RuOs2P12 (P-1)

This crystal was built from OsP4 (P-1) by replacing 33.3% of the Os by Ru in an ordered pattern.

We optimised the atoms and lattice with plane-wave r2SCAN in VASP, keeping the symmetry. We then ran the hybrid HSE06 (Quantum ESPRESSO) on the result. For comparison we relaxed it with PBEsol (VASP).

Computing times, on virtual CPUs of a shared Intel Xeon server
Method | k-points | One run
r2SCAN (VASP) | 6×4×4 | not given
PBEsol (VASP) | 6×4×4 | not given
r2SCAN+rVV10 (VASP) | 6×4×4 | not given
MGGAC (VASP) | 6×4×4 | not given
HSE06 (Quantum ESPRESSO) | 3×2×2 | 7.5 min on 16 CPUs
B3LYP (Quantum ESPRESSO) | 3×2×2 | 7 min on 16 CPUs
PBEsol+DMFT (w2dynamics) | 8×6×6 | not given
One run is the wall time to compute the 15-atom cell from scratch, at fixed geometry with those k-points, plus any analysis of its bands, orbitals and charges, which differs between methods. DMFT's k-points and times are for primitive cells, which can have fewer atoms, and one run covers its bands and all the iterations of its loop.

The HSE06 k-mesh misses a band edge, which was reached by a step of 0.56 eV along the r2SCAN bands. Spin-orbit coupling is left out of the properties listed below, though the crystal holds Os. The formation energy's elemental references include orthorhombic P. Optical values are for the mean permittivity over polarisations, from direct transitions, broadened by 0.1 eV or more, and lack excitons, local fields and phonons. They have a k-mesh of their own (8×6×6), which can leave them a few per cent off. For HSE06 they come from the transitions of r2SCAN, all moved by the difference between the direct gaps, which can jump by a few tenths of an eV where that gap changes its k-point or its bands. The onset of absorption is not the band gap. In tests on known crystals, it was typically 23% too low in PBEsol and 8% too low in r2SCAN, but 9% too high with the hybrid HSE06. In tests on transparent crystals, the index at 589 nm was typically 11% too high in PBEsol and 6% too high in r2SCAN, and 3 or 4% off with the hybrid HSE06.

The crystal is triclinic, P-1 (No. 2), with a = 4.726 Å, b = 7.172 Å, c = 7.563 Å, α = 111.3°, β = 90.2°, γ = 100.5°. Its sites are P 2i (0.179, 0.162, 0.785), 2i (0.794, 0.296, 0.123), 2i (0.273, 0.427, 0.450), 2i (0.659, 0.086, 0.438), 2i (0.393, 0.169, 0.232), 2i (0.402, 0.634, 0.100); Ru 1a (0, 0, 0); Os 2i (0.059, 0.628, 0.328).

Property | r2SCAN | HSE06 | PBEsol
Band gap (eV) | 1.41 | 2.00 | 1.10
Formation energy (eV/atom) | −0.488 | n/a | −0.473
Volume per atom (Å³) | 15.61 | n/a | 15.42
Onset of strong absorption (10 per μm), in eV | 2.14 | 2.59 | 1.87
Reflectance at 589 nm (%) | 42.5 | 37.8 | 46.3
Refractive index at 589 nm | 4.70 | 4.19 | 5.12

In r2SCAN the gap is indirect; the valence edge is mainly Os d and P p. Dynamical mean-field theory (PBEsol+DMFT in w2dynamics; U = 4.7 eV and J = 0.62 eV on Ru d; a static U of 2 eV on P p) describes the paramagnet at 600 K. Such results depend on U and J, and a gap is typically 0.6 eV off. The paramagnet is an insulator, whose states are 10% Ru d just below the gap and 15% just above. It has a gap of about 1.3 eV and no large unscreened d moment.

At 0 K, PBEsol finds no imaginary vibration at the zone centre.